Crystal record: Hf4TiN5 (R-3m)

Hf4TiN5 was modelled from Zr4TiN5 (R-3m; itself made from ZrN by substitution) by replacing Zr by Hf.

How was it computed?
The geometry is from PBEsol (Quantum ESPRESSO, 50 Ry cutoff) under symmetry constraints. Values from the machine-learned potential SevenNet-l3i5 and optB88-vdW (VASP) follow a separate relaxation.

Computing times, on virtual CPUs of a shared server
Method | k-points | One run
PBEsol (Quantum ESPRESSO) | 12×12×12 | 4.5 min on 16 CPUs
optB88-vdW (VASP) | 12×12×12 | not given
TPSS (VASP) | 12×12×12 | not given
SevenNet-l3i5 | n/a | 1 s on 1 CPU
One run is the wall time to compute the 10-atom cell from scratch, at fixed geometry with those k-points, plus any analysis of its bands, orbitals and charges, which differs between methods.

The density of states is a broadened average over interpolated bands, and can be 20% or more from the value at the Fermi level itself.

What does the calculation predict?
Formation energy (eV/atom): PBEsol gives −1.941, SevenNet-l3i5 gives −1.775, optB88-vdW gives −1.956
Volume per atom (Å³): PBEsol gives 10.99, SevenNet-l3i5 gives 11.32, optB88-vdW gives 11.27
Bulk modulus (GPa): SevenNet-l3i5 gives 260
Density of states at E_F (states/eV per atom): PBEsol gives 0.32, optB88-vdW gives 0.34

It has no band gap in PBEsol, and the states at the Fermi level are mainly Hf d and Ti d.

What is known of its stability?
At 0 K, SevenNet-l3i5 finds no imaginary vibration in a supercell of 40 atoms.

Where are the atoms?
The crystal is trigonal (R-3m). Its primitive cell in fractional coordinates:
a, b, c = 3.149, 3.149, 12.92 Å; α, β, γ = 97°, 97°, 60°
N 0.6977 0.6977 0.0932
N 0.3023 0.3023 0.9068
N 0.9017 0.9017 0.7052
N 0.5 0.5 0.5
N 0.0983 0.0983 0.2948
Ti 0 0 0
Hf 0.6027 0.6027 0.8082
Hf 0.2006 0.2006 0.6017
Hf 0.7994 0.7994 0.3983
Hf 0.3973 0.3973 0.1918